Relaxed structures: GaTe

The crystal structure of GaTe was changed from P-6m2 to rocksalt, P63/mmc or zinc blende. The composition was held, and the atoms and the lattice relaxed within each structure's symmetry.

GaTe (P-6m2), relaxed in rev-vdW-DF2 (VASP):
{"group": "P-6m2", "cell": {"a": 4.107, "c": 16.788}, "sites": [["Ga", "2g", 0, 0, 0.073], ["Ga", "2i", "2/3", "1/3", 0.427], ["Te", "2h", "1/3", "2/3", 0.3507], ["Te", "2i", "2/3", "1/3", 0.1491]]}

GaTe (P-6m2), relaxed in r2SCAN+rVV10 (VASP):
{"group": "P-6m2", "cell": {"a": 4.075, "c": 16.837}, "sites": [["Ga", "2g", 0, 0, 0.0722], ["Ga", "2i", "2/3", "1/3", 0.4278], ["Te", "2h", "1/3", "2/3", 0.3531], ["Te", "2i", "2/3", "1/3", 0.1468]]}

GaTe (P-6m2), relaxed in LDA (CP2K):
{"group": "P-6m2", "cell": {"a": 4.041, "c": 16.54}, "sites": [["Ga", "2g", 0, 0, 0.0727], ["Ga", "2i", "2/3", "1/3", 0.4273], ["Te", "2h", "1/3", "2/3", 0.351], ["Te", "2i", "2/3", "1/3", 0.1488]]}

GaTe (Fm-3m), relaxed in rev-vdW-DF2 (VASP):
{"group": "Fm-3m", "cell": {"a": 5.884}, "sites": [["Ga", "4a", 0, 0, 0], ["Te", "4b", 0, 0, 0.5]]}

GaTe (P63/mmc), relaxed in rev-vdW-DF2 (VASP):
{"group": "P6_3/mmc", "cell": {"a": 4.102, "c": 16.887}, "sites": [["Ga", "4f", "1/3", "2/3", 0.1774], ["Te", "4f", "1/3", "2/3", 0.6015]]}

GaTe (F-43m), unstable to distortion according to a learned potential, relaxed in rev-vdW-DF2 (VASP):
{"group": "F-43m", "cell": {"a": 6.575}, "sites": [["Ga", "4a", 0, 0, 0], ["Te", "4d", 0.25, 0.25, 0.75]]}

GaTe (F-43m), unstable to distortion according to a learned potential, relaxed in LDA (CP2K):
{"group": "F-43m", "cell": {"a": 6.439}, "sites": [["Ga", "4a", 0, 0, 0], ["Te", "4d", 0.25, 0.25, 0.75]]}
